Crystal record: NiCuIn4 (P4/mmm)

NiCuIn4 was built from NiAgIn4 (P4/mmm) by replacing Ag by Cu.

Method
The geometry is from r2SCAN (our DFT code, 500 eV cutoff) under symmetry constraints. Values from PBEsol (our DFT code) follow a separate relaxation.

Computing times, on virtual CPUs of a shared AMD EPYC server
Method | k-points | One run
r2SCAN (our DFT code) | 9×9×6 | 61 s on 1 CPU
PBEsol (our DFT code) | 9×9×6 | 39 s on 1 CPU
rMS-RPBEl (VASP) | 9×9×6 | not given
LAK (VASP) | 9×9×6 | not given
HSE06 (our DFT code) | 7×7×5 | 76 s on 4 CPUs
One run is the wall time to compute the 6-atom cell from scratch, at fixed geometry with those k-points, plus any analysis of its bands, orbitals and charges, which differs between methods.

The properties listed below are for a state with no moment on Ni. The plasma energy is the unscreened one, from the bands' slopes on the Fermi surface, which was sampled on a fine grid of its own, and not on the k-mesh. It is not the plasmon's energy, which is shifted by transitions between bands. Among metals that have been measured, Drude fits to optical data mostly come within 10% of such values for simple and noble metals. They are up to about 40% lower for transition metals and their compounds, and lower still for strongly correlated ones. The mean over directions is a root mean square. The resistivity is only the part that phonons cause in a perfect, ordered crystal, by the Boltzmann equation with harmonic phonons and no thermal expansion. In tests, half of 74 compounds measured 1.1 to 2 times r2SCAN's value, or 1.2 to 2.1 times PBEsol's, in part from their defects. A quarter measured more, carbides often several times as much, and a few about a third less than was computed. The mean over directions is the inverse of the mean conductivity, and is near a polycrystal's value.

Structure
The crystal is tetragonal (P4/mmm). Its primitive cell in JSON:
{"lattice_angstrom": [[4.3894, 0.0, 0.0], [0.0, 4.3894, 0.0], [0.0, 0.0, 6.2491]], "species": ["Ni", "Cu", "In", "In", "In", "In"], "fractional": [[0.0, 0.0, 0.0], [0.5, 0.5, 0.5], [0.0, 0.5, 0.2434], [0.0, 0.5, 0.7566], [0.5, 0.0, 0.2434], [0.5, 0.0, 0.7566]]}

Properties
Property | r2SCAN | PBEsol
Formation energy (eV/atom) | −0.138 | −0.096
Volume per atom (Å³) | 20.07 | 19.71
Resistivity from phonons at 300 K (mean over directions), in μΩ cm | 5.29 | 5.10
Drude plasma energy (mean over directions), in eV | 7.53 | 7.44

It has no band gap in r2SCAN. It has none in HSE06 either. LAK in the program VASP disagrees on the volume per atom, giving 21.56 Å³.

Stability
At 0 K, r2SCAN finds no imaginary vibration in a supercell of 108 atoms.